Relaxed structures: Sr2MgAl7

In Sr2MgAl7, one Al atom in 28 (site 3 of 5) was replaced by Si or Ge. All runs used one cell of 40 atoms, in which the atoms and the lattice relaxed.

Si substituting for Al (site 3 of 5) in Sr2MgAl7 (P-4m2), 1 in 28, relaxed in r2SCAN (VASP):
{"group": "I-4m2", "cell": {"a": 8.927, "c": 22.813}, "sites": [["Al", "2b", 0, 0, 0.5], ["Al", "4f", 0, 0.5, 0.501], ["Al", "8g", 0.2446, 0.2446, 0.5], ["Al", "8h", 0.2497, 0.2503, 0.25], ["Al", "8i", 0, 0.2472, 0.063], ["Al", "8i", 0, 0.249, 0.5668], ["Al", "8i", 0, 0.2493, 0.1786], ["Al", "8i", 0, 0.2494, 0.6804], ["Mg", "2c", 0, 0.5, 0.25], ["Mg", "2d", 0, 0.5, 0.75], ["Mg", "4e", 0, 0, 0.2492], ["Si", "2a", 0, 0, 0], ["Sr", "8i", 0, 0.2499, 0.8797], ["Sr", "8i", 0, 0.2513, 0.3789]]}

Si substituting for Al (site 3 of 5) in Sr2MgAl7 (P-4m2), 1 in 28, relaxed in PBEsol (VASP):
{"group": "I-4m2", "cell": {"a": 8.856, "c": 22.773}, "sites": [["Al", "2b", 0, 0, 0.5], ["Al", "4f", 0, 0.5, 0.5009], ["Al", "8g", 0.2453, 0.2453, 0.5], ["Al", "8h", 0.2495, 0.2505, 0.25], ["Al", "8i", 0, 0.247, 0.0635], ["Al", "8i", 0, 0.2491, 0.5671], ["Al", "8i", 0, 0.2494, 0.6801], ["Al", "8i", 0, 0.2495, 0.1783], ["Mg", "2c", 0, 0.5, 0.25], ["Mg", "2d", 0, 0.5, 0.75], ["Mg", "4e", 0, 0, 0.2492], ["Si", "2a", 0, 0, 0], ["Sr", "8i", 0, 0.25, 0.8797], ["Sr", "8i", 0, 0.2513, 0.3791]]}

Ge substituting for Al (site 3 of 5) in Sr2MgAl7 (P-4m2), 1 in 28, relaxed in r2SCAN (VASP):
{"group": "I-4m2", "cell": {"a": 8.94, "c": 22.828}, "sites": [["Al", "2b", 0, 0, 0.5], ["Al", "4f", 0, 0.5, 0.5015], ["Al", "8g", 0.244, 0.244, 0.5], ["Al", "8h", 0.2496, 0.2504, 0.25], ["Al", "8i", 0, 0.2487, 0.567], ["Al", "8i", 0, 0.2494, 0.6806], ["Al", "8i", 0, 0.2495, 0.1787], ["Al", "8i", 0, 0.2509, 0.0635], ["Ge", "2a", 0, 0, 0], ["Mg", "2c", 0, 0.5, 0.25], ["Mg", "2d", 0, 0.5, 0.75], ["Mg", "4e", 0, 0, 0.249], ["Sr", "8i", 0, 0.2499, 0.8795], ["Sr", "8i", 0, 0.2509, 0.3785]]}

Ge substituting for Al (site 3 of 5) in Sr2MgAl7 (P-4m2), 1 in 28, relaxed in PBEsol (VASP):
{"group": "I-4m2", "cell": {"a": 8.867, "c": 22.796}, "sites": [["Al", "2b", 0, 0, 0.5], ["Al", "4f", 0, 0.5, 0.5015], ["Al", "8g", 0.2445, 0.2445, 0.5], ["Al", "8h", 0.2495, 0.2505, 0.25], ["Al", "8i", 0, 0.2487, 0.5674], ["Al", "8i", 0, 0.2493, 0.6803], ["Al", "8i", 0, 0.2497, 0.1784], ["Al", "8i", 0, 0.2509, 0.064], ["Ge", "2a", 0, 0, 0], ["Mg", "2c", 0, 0.5, 0.25], ["Mg", "2d", 0, 0.5, 0.75], ["Mg", "4e", 0, 0, 0.249], ["Sr", "8i", 0, 0.2501, 0.8794], ["Sr", "8i", 0, 0.2508, 0.3787]]}
